Relaxed structures: AuLi2AsTe4

Biaxial strain was applied to AuLi2AsTe4 in the (110) plane. Positive strain is tensile. The atoms and the rest of the lattice relaxed, so that the only stress is the imposed one.

AuLi2AsTe4 (P-42m), -0.8% biaxial strain in the (110) plane, relaxed in PBEsol (GPAW):
{"group": "Cmm2", "cell": {"a": 8.659, "b": 8.813, "c": 6.178}, "sites": [["As", "2a", 0, 0, 0.0058], ["Au", "2b", 0, 0.5, 0.995], ["Li", "4c", 0.25, 0.25, 0.5034], ["Te", "4d", 0.2443, 0, 0.751], ["Te", "4e", 0, 0.2506, 0.2451]]}

AuLi2AsTe4 (P-42m), -1.6% biaxial strain in the (110) plane, relaxed in PBEsol (GPAW):
{"group": "Cmm2", "cell": {"a": 8.589, "b": 8.903, "c": 6.128}, "sites": [["As", "2a", 0, 0, 0.0122], ["Au", "2b", 0, 0.5, 0.9897], ["Li", "4c", 0.25, 0.25, 0.5071], ["Te", "4d", 0.241, 0, 0.7479], ["Te", "4e", 0, 0.254, 0.244]]}

AuLi2AsTe4 (P-42m), -2.4% biaxial strain in the (110) plane, relaxed in PBEsol (GPAW):
{"group": "Cmm2", "cell": {"a": 8.52, "b": 9.003, "c": 6.078}, "sites": [["As", "2a", 0, 0, 0.0195], ["Au", "2b", 0, 0.5, 0.9838], ["Li", "4c", 0.25, 0.25, 0.5113], ["Te", "4d", 0.2373, 0, 0.7447], ["Te", "4e", 0, 0.2577, 0.2424]]}

AuLi2AsTe4 (P-42m), -2.4% biaxial strain in the (110) plane, other dimensions held, relaxed in PBEsol (GPAW):
{"group": "Cmm2", "cell": {"a": 8.52, "b": 8.729, "c": 6.078}, "sites": [["As", "2a", 0, 0, 0.0143], ["Au", "2b", 0, 0.5, 0.9846], ["Li", "4c", 0.25, 0.25, 0.5059], ["Te", "4d", 0.2396, 0, 0.7455], ["Te", "4e", 0, 0.2556, 0.2491]]}
